HfSnSe3S (Cm)

HfSnSe3S was modelled from HfSnS4 (P3m1; itself made from SnS2 by substitution) by replacing 75% of the S by Se in an ordered pattern.

How was it computed?
We optimised the atoms and lattice with plane-wave r2SCAN+D3(BJ) in our DFT code, keeping the symmetry. For comparison we relaxed it with the hybrid HSE06+D3(BJ) (our DFT code) and rVV10 (our DFT code).

Computing times, on virtual CPUs of a shared AMD EPYC server
Method | k-points | One run
r2SCAN+D3(BJ) (our DFT code) | 6×6×6 | 3.4 min on 2 CPUs
rVV10 (our DFT code) | 6×6×6 | 2 min on 2 CPUs
GLLB-SC (GPAW) | 6×6×6 | not given
PBEsol0 (our DFT code) | 4×4×4 | 1.9 min on 4 CPUs
HSE06+D3(BJ) (our DFT code) | 4×4×4 | 1.7 min on 4 CPUs
One run is the wall time to compute the 12-atom cell from scratch, at fixed geometry with those k-points, plus any analysis of its bands, orbitals and charges, which differs between methods. Semilocal runs correct the energies, forces and stresses of HSE06+D3(BJ) (our DFT code) for a coarse k-mesh, and a single run's time leaves them out.

The formation energy's elemental references include the S8 molecule. HSE06+D3(BJ) (our DFT code): In tests on layered crystals, this functional made a layer's own lattice about 1% too small, and put the layers about 3% too close. The HSE06+D3(BJ) k-mesh is coarse, which can put its gap about 0.05 eV off.

Where are the atoms?
The crystal is monoclinic (Cm). Its primitive cell in POSCAR format:
HfSnSe3S
1.0
-3.252 -1.8775 0
-3.2457 5.6217 0.006
3.254 -1.8811 -12.4396
Se S Sn Hf
6 2 2 2
Direct
0.1249 0.7898 0.2498
0.6257 0.2931 0.2513
0.875 0.2062 0.7499
0.3754 0.7095 0.7508
0.0006 0.0007 0.0011
0.2533 0.2525 0.5066
0.493 0.4938 0.9861
0.7473 0.7495 0.4946
0.6888 0.0201 0.3776
0.1897 0.5251 0.3795
0.438 0.1073 0.8761
0.9383 0.6025 0.8766

What does the calculation predict?
Method | Band gap (eV) | Formation energy (eV/atom) | Volume per atom (Å³) | Bulk modulus (GPa)
r2SCAN+D3(BJ) | 0.87 | −1.051 | 25.26 | n/a
HSE06+D3(BJ) | 1.20 | −1.044 | 23.76 | n/a
rVV10 | 0.47 | −0.852 | 25.97 | 34

In r2SCAN+D3(BJ) the valence edge is mainly Se p; the conduction edge is mainly Se p and Sn s. The hybrid PBEsol0 in our DFT code disagrees on the band gap, giving 1.85 eV.

What is known of its stability?
At 0 K, r2SCAN+D3(BJ) finds no imaginary vibration at the zone centre. Its r2SCAN+D3(BJ) energy of mixing from HfSnS4 and HfSnSe4 in the P3m1 structure is +4 meV/atom.